Relaxed structures: W2VSe4Te2

Biaxial strain was applied to W2VSe4Te2 in the (0001) plane. Positive strain is tensile. Indices refer to the conventional cell of the ordered crystal (P3m1). The atoms and the rest of the lattice relaxed, so that the only stress is the imposed one.

W2VSe4Te2 (P3m1), spin-polarized, unstable to distortion according to a learned potential, relaxed in rVV10:
{"group": "P3m1", "cell": {"a": 3.424, "c": 20.78}, "sites": [["Se", "1a", 0, 0, 0.5903], ["Se", "1a", 0, 0, 0.7511], ["Se", "1b", "1/3", "2/3", 0.2764], ["Se", "1b", "1/3", "2/3", 0.4372], ["Te", "1b", "1/3", "2/3", 0.0899], ["Te", "1b", "1/3", "2/3", 0.9132], ["V", "1a", 0, 0, 0.0015], ["W", "1a", 0, 0, 0.3568], ["W", "1b", "1/3", "2/3", 0.6706]]}

W2VSe4Te2 (P3m1), -1% biaxial strain in the (0001) plane, spin-polarized, relaxed in rVV10:
{"group": "P3m1", "cell": {"a": 3.39, "c": 20.879}, "sites": [["Se", "1a", 0, 0, 0.59], ["Se", "1a", 0, 0, 0.7513], ["Se", "1b", "1/3", "2/3", 0.2761], ["Se", "1b", "1/3", "2/3", 0.4373], ["Te", "1b", "1/3", "2/3", 0.0904], ["Te", "1b", "1/3", "2/3", 0.913], ["V", "1a", 0, 0, 0.0016], ["W", "1a", 0, 0, 0.3567], ["W", "1b", "1/3", "2/3", 0.6706]]}

W2VSe4Te2 (P3m1), -2% biaxial strain in the (0001) plane, spin-polarized, relaxed in rVV10:
{"group": "P3m1", "cell": {"a": 3.356, "c": 21.0}, "sites": [["Se", "1a", 0, 0, 0.5897], ["Se", "1a", 0, 0, 0.7512], ["Se", "1b", "1/3", "2/3", 0.276], ["Se", "1b", "1/3", "2/3", 0.4374], ["Te", "1b", "1/3", "2/3", 0.091], ["Te", "1b", "1/3", "2/3", 0.9127], ["V", "1a", 0, 0, 0.0017], ["W", "1a", 0, 0, 0.3567], ["W", "1b", "1/3", "2/3", 0.6704]]}

W2VSe4Te2 (P3m1), -3% biaxial strain in the (0001) plane, spin-polarized, relaxed in rVV10:
{"group": "P3m1", "cell": {"a": 3.322, "c": 21.161}, "sites": [["Se", "1a", 0, 0, 0.5892], ["Se", "1a", 0, 0, 0.7506], ["Se", "1b", "1/3", "2/3", 0.2762], ["Se", "1b", "1/3", "2/3", 0.4376], ["Te", "1b", "1/3", "2/3", 0.0919], ["Te", "1b", "1/3", "2/3", 0.9124], ["V", "1a", 0, 0, 0.0021], ["W", "1a", 0, 0, 0.3569], ["W", "1b", "1/3", "2/3", 0.6699]]}

W2VSe4Te2 (P3m1), -3% biaxial strain in the (0001) plane, other dimensions held, spin-polarized, relaxed in rVV10:
{"group": "P3m1", "cell": {"a": 3.322, "c": 20.779}, "sites": [["Se", "1a", 0, 0, 0.588], ["Se", "1a", 0, 0, 0.7521], ["Se", "1b", "1/3", "2/3", 0.2747], ["Se", "1b", "1/3", "2/3", 0.4388], ["Te", "1b", "1/3", "2/3", 0.0932], ["Te", "1b", "1/3", "2/3", 0.9112], ["V", "1a", 0, 0, 0.0021], ["W", "1a", 0, 0, 0.3567], ["W", "1b", "1/3", "2/3", 0.67]]}
